Relaxed structures: TiNb6Ga

In TiNb6Ga, one Ti atom in 4 was replaced by Zr, Ta or W. All runs used one cell of 32 atoms, in which the atoms and the lattice relaxed.

Zr substituting for Ti in TiNb6Ga (Amm2), 1 in 4, relaxed in r2SCAN:
{"group": "Imm2", "cell": {"a": 9.124, "b": 13.537, "c": 9.184}, "sites": [["Ga", "4d", 0, 0.1275, 0.7414], ["Ga", "4d", 0, 0.3721, 0.752], ["Nb", "2a", 0, 0, 0.4963], ["Nb", "2b", 0, 0.5, 0.5021], ["Nb", "4c", 0.2453, 0.5, 0.2471], ["Nb", "4c", 0.2497, 0.5, 0.7536], ["Nb", "4d", 0, 0.1269, 0.2479], ["Nb", "4d", 0, 0.2504, 0.4959], ["Nb", "4d", 0, 0.3749, 0.2438], ["Nb", "8e", 0.2421, 0.3736, 0.5018], ["Nb", "8e", 0.2454, 0.2513, 0.2495], ["Nb", "8e", 0.2497, 0.1255, 0.4976], ["Ti", "2b", 0, 0.5, 0.998], ["Ti", "4d", 0, 0.2481, 0.001], ["Zr", "2a", 0, 0, 0.9937]]}

Zr substituting for Ti in TiNb6Ga (Amm2), 1 in 4, relaxed in PBEsol:
{"group": "Imm2", "cell": {"a": 9.054, "b": 13.404, "c": 9.091}, "sites": [["Ga", "4d", 0, 0.1275, 0.742], ["Ga", "4d", 0, 0.3727, 0.7519], ["Nb", "2a", 0, 0, 0.4956], ["Nb", "2b", 0, 0.5, 0.5005], ["Nb", "4c", 0.2452, 0.5, 0.2472], ["Nb", "4c", 0.2493, 0, 0.253], ["Nb", "4d", 0, 0.1268, 0.2484], ["Nb", "4d", 0, 0.2503, 0.4952], ["Nb", "4d", 0, 0.3751, 0.2444], ["Nb", "8e", 0.2432, 0.3736, 0.5013], ["Nb", "8e", 0.2453, 0.251, 0.2493], ["Nb", "8e", 0.2498, 0.3747, 0.9978], ["Ti", "2b", 0, 0.5, 0.9992], ["Ti", "4d", 0, 0.2485, 0.0018], ["Zr", "2a", 0, 0, 0.9948]]}

Zr substituting for Ti in TiNb6Ga (Amm2), 1 in 4, relaxed in HSE06:
{"group": "Imm2", "cell": {"a": 9.091, "b": 13.437, "c": 9.221}, "sites": [["Ga", "4d", 0, 0.1282, 0.7414], ["Ga", "4d", 0, 0.3713, 0.7512], ["Nb", "2a", 0, 0, 0.4967], ["Nb", "2b", 0, 0.5, 0.5029], ["Nb", "4c", 0.2434, 0.5, 0.2465], ["Nb", "4c", 0.249, 0, 0.2542], ["Nb", "4d", 0, 0.1267, 0.2469], ["Nb", "4d", 0, 0.2505, 0.495], ["Nb", "4d", 0, 0.3746, 0.2434], ["Nb", "8e", 0.2409, 0.3734, 0.5024], ["Nb", "8e", 0.2423, 0.2515, 0.249], ["Nb", "8e", 0.2486, 0.1255, 0.4975], ["Ti", "2b", 0, 0.5, 0.9996], ["Ti", "4d", 0, 0.2483, 0.0029], ["Zr", "2a", 0, 0, 0.9932]]}

Ta substituting for Ti in TiNb6Ga (Amm2), 1 in 4, relaxed in r2SCAN:
{"group": "Imm2", "cell": {"a": 9.085, "b": 13.52, "c": 9.163}, "sites": [["Ga", "4d", 0, 0.1263, 0.7495], ["Ga", "4d", 0, 0.3748, 0.7516], ["Nb", "2a", 0, 0, 0.4991], ["Nb", "2b", 0, 0.5, 0.4993], ["Nb", "4c", 0.2467, 0, 0.2507], ["Nb", "4c", 0.2479, 0.5, 0.2477], ["Nb", "4d", 0, 0.1255, 0.2465], ["Nb", "4d", 0, 0.2496, 0.4984], ["Nb", "4d", 0, 0.3745, 0.2449], ["Nb", "8e", 0.2461, 0.2496, 0.2486], ["Nb", "8e", 0.248, 0.3753, 0.4979], ["Nb", "8e", 0.2495, 0.1252, 0.4982], ["Ta", "2a", 0, 0, 0.9966], ["Ti", "2b", 0, 0.5, 0.9995], ["Ti", "4d", 0, 0.249, 0.9997]]}

Ta substituting for Ti in TiNb6Ga (Amm2), 1 in 4, relaxed in PBEsol:
{"group": "Imm2", "cell": {"a": 9.026, "b": 13.38, "c": 9.073}, "sites": [["Ga", "4d", 0, 0.1262, 0.7491], ["Ga", "4d", 0, 0.3747, 0.7517], ["Nb", "2a", 0, 0, 0.4976], ["Nb", "2b", 0, 0.5, 0.4982], ["Nb", "4c", 0.2466, 0, 0.2501], ["Nb", "4c", 0.2471, 0.5, 0.2475], ["Nb", "4d", 0, 0.1256, 0.247], ["Nb", "4d", 0, 0.2497, 0.4972], ["Nb", "4d", 0, 0.3747, 0.2454], ["Nb", "8e", 0.2457, 0.2498, 0.2485], ["Nb", "8e", 0.2485, 0.3751, 0.498], ["Nb", "8e", 0.2499, 0.3748, 0.9981], ["Ta", "2a", 0, 0, 0.998], ["Ti", "2b", 0, 0.5, 0.0009], ["Ti", "4d", 0, 0.2491, 0.001]]}

Ta substituting for Ti in TiNb6Ga (Amm2), 1 in 4, relaxed in HSE06:
{"group": "Imm2", "cell": {"a": 9.026, "b": 13.442, "c": 9.215}, "sites": [["Ga", "4d", 0, 0.1277, 0.7487], ["Ga", "4d", 0, 0.3747, 0.7513], ["Nb", "2a", 0, 0, 0.5001], ["Nb", "2b", 0, 0.5, 0.4999], ["Nb", "4c", 0.2437, 0, 0.2515], ["Nb", "4c", 0.2467, 0.5, 0.2471], ["Nb", "4d", 0, 0.1257, 0.2452], ["Nb", "4d", 0, 0.2499, 0.4979], ["Nb", "4d", 0, 0.3743, 0.2445], ["Nb", "8e", 0.2426, 0.2495, 0.2484], ["Nb", "8e", 0.247, 0.3753, 0.498], ["Nb", "8e", 0.2481, 0.1254, 0.4986], ["Ta", "2a", 0, 0, 0.9942], ["Ti", "2b", 0, 0.5, 0.0012], ["Ti", "4d", 0, 0.2494, 0.0014]]}

W substituting for Ti in TiNb6Ga (Amm2), 1 in 4, relaxed in r2SCAN:
{"group": "Imm2", "cell": {"a": 9.086, "b": 13.498, "c": 9.135}, "sites": [["Ga", "4d", 0, 0.1232, 0.2452], ["Ga", "4d", 0, 0.375, 0.2487], ["Nb", "2a", 0, 0, 0.5025], ["Nb", "2b", 0, 0.5, 0.5004], ["Nb", "4c", 0.2474, 0.5, 0.7538], ["Nb", "4c", 0.2486, 0, 0.749], ["Nb", "4d", 0, 0.1243, 0.7551], ["Nb", "4d", 0, 0.2485, 0.5003], ["Nb", "4d", 0, 0.3746, 0.7537], ["Nb", "8e", 0.2479, 0.1231, 0.0035], ["Nb", "8e", 0.248, 0.2498, 0.7521], ["Nb", "8e", 0.2499, 0.1252, 0.5025], ["Ti", "2b", 0, 0.5, 0.0002], ["Ti", "4d", 0, 0.2499, 0.0013], ["W", "2a", 0, 0, 0.999]]}

W substituting for Ti in TiNb6Ga (Amm2), 1 in 4, relaxed in PBEsol:
{"group": "Imm2", "cell": {"a": 9.022, "b": 13.355, "c": 9.055}, "sites": [["Ga", "4d", 0, 0.1236, 0.2462], ["Ga", "4d", 0, 0.3747, 0.2483], ["Nb", "2a", 0, 0, 0.5039], ["Nb", "2b", 0, 0.5, 0.5013], ["Nb", "4c", 0.2467, 0.5, 0.7535], ["Nb", "4c", 0.2481, 0, 0.75], ["Nb", "4d", 0, 0.1246, 0.7544], ["Nb", "4d", 0, 0.249, 0.5017], ["Nb", "4d", 0, 0.3746, 0.7535], ["Nb", "8e", 0.2471, 0.2497, 0.7521], ["Nb", "8e", 0.2478, 0.1236, 0.0036], ["Nb", "8e", 0.2496, 0.3748, 0.0024], ["Ti", "2b", 0, 0.5, 0.9991], ["Ti", "4d", 0, 0.2496, 0.9997], ["W", "2a", 0, 0, 0.9979]]}

W substituting for Ti in TiNb6Ga (Amm2), 1 in 4, relaxed in HSE06:
{"group": "Imm2", "cell": {"a": 9.026, "b": 13.444, "c": 9.165}, "sites": [["Ga", "4d", 0, 0.1231, 0.7551], ["Ga", "4d", 0, 0.3753, 0.7506], ["Nb", "2a", 0, 0, 0.4976], ["Nb", "2b", 0, 0.5, 0.5002], ["Nb", "4c", 0.2458, 0.5, 0.2451], ["Nb", "4c", 0.2462, 0, 0.2525], ["Nb", "4d", 0, 0.1243, 0.2439], ["Nb", "4d", 0, 0.2475, 0.5004], ["Nb", "4d", 0, 0.3746, 0.2462], ["Nb", "8e", 0.2465, 0.2498, 0.2478], ["Nb", "8e", 0.2489, 0.1227, 0.9966], ["Nb", "8e", 0.2496, 0.1254, 0.4976], ["Ti", "2b", 0, 0.5, 0.0008], ["Ti", "4d", 0, 0.2499, 0.9987], ["W", "2a", 0, 0, 0.9998]]}
